Computed properties of Cu2ZnTiS2Se2 (Aem2)

Cu2ZnTiS2Se2 was modelled from Cu2ZnSnS2Se2 (Fmm2) by replacing Sn by Ti, then rearranging the Cu and Ti atoms into a pattern of space group Aem2.

We optimised the atoms and lattice with plane-wave r2SCAN in our DFT code, keeping the symmetry. For comparison we relaxed it with PBEsol (our DFT code) and the machine-learned potential PET-OMat-S.

Computing times, on virtual CPUs of a shared AMD EPYC server
Method | k-points | One run
r2SCAN (our DFT code) | 6×6×5 | 2.4 min on 2 CPUs
r2SCAN (VASP) | 6×6×5 | not given
PBEsol (our DFT code) | 6×6×5 | 3.4 min on 1 CPU
r2SCAN (our DFT code, second run) | 6×6×5 | 78 s on 2 CPUs
HSE06 (our DFT code) | 6×6×5 | 2.2 min on 16 CPUs
HSE06 (VASP) | 3×3×3 | not given
PET-OMat-S | n/a | under 1 s on 1 CPU
One run is the wall time to compute the 16-atom cell from scratch, at fixed geometry with those k-points, plus any analysis of its bands, orbitals and charges, which differs between methods.

The formation energy's elemental references include the S8 molecule. The density of states is a broadened average over interpolated bands, and can be 20% or more from the value at the Fermi level itself.

{"space_group": "Aem2 (No. 39)", "abc_angstrom": [7.65, 7.837, 10.917], "angles": [90, 90, 90], "sites": [["S", "4c", 0.0042, 0.25, 0.8628], ["S", "4c", 0.4901, 0.25, 0.3614], ["Cu", "4b", 0.5, 0, 0.2599], ["Ti", "4a", 0, 0, 0.2403], ["Zn", "4c", 0.7247, 0.25, 0.4839], ["Se", "8d", 0.7468, 0.0048, 0.1145], ["Cu", "4c", 0.2477, 0.25, 0.4775]]}

Property | r2SCAN | PBEsol | PET-OMat-S
Formation energy (eV/atom) | −0.748 | −0.598 | −0.613
Volume per atom (Å³) | 20.45 | 19.91 | 20.90
Bulk modulus (GPa) | n/a | n/a | 65
Density of states within 0.4 eV of E_F (states/eV per atom) | 0.43 | 0.47 | n/a

It has no band gap in r2SCAN, and the states at the Fermi level are mainly Ti d.

At 0 K, PET-OMat-S finds no imaginary vibration in a supercell of 64 atoms. In r2SCAN another ordering, of space group C2, lies 70 meV/atom lower.